Relaxed structures: SrTiO3

One point defect at a time was put into SrTiO3: O vacancy (4-fold site); O vacancy (6-fold site); Ti-on-Sr antisite. The perfect cell has 40 atoms. Its lattice was held, and the atoms relaxed.

A neutral O vacancy (4-fold site) in SrTiO3 (I4/mcm), 40-atom cell, spin-polarized, relaxed in PBEsol (VASP):
{"group": "Imm2", "cell": {"a": 7.772, "b": 15.631, "c": 7.772}, "sites": [["O", "2a", 0, 0, 0.236], ["O", "2a", 0, 0, 0.7691], ["O", "2b", 0, 0.5, 0.7662], ["O", "4c", 0.2228, 0.5, 0.4962], ["O", "4c", 0.2454, 0, 0.5046], ["O", "4d", 0, 0.2384, 0.7418], ["O", "4d", 0, 0.2451, 0.2593], ["O", "8e", 0.222, 0.3794, 0.2491], ["O", "8e", 0.241, 0.2495, 0.9999], ["O", "8e", 0.244, 0.3737, 0.7499], ["Sr", "4d", 0, 0.1264, 0.4904], ["Sr", "4d", 0, 0.1286, 0.0106], ["Sr", "4d", 0, 0.3697, 0.5087], ["Sr", "4d", 0, 0.37, 0.9898], ["Ti", "4c", 0.2383, 0, 0.7527], ["Ti", "4c", 0.2453, 0.5, 0.7499], ["Ti", "8e", 0.2479, 0.2516, 0.2499]]}
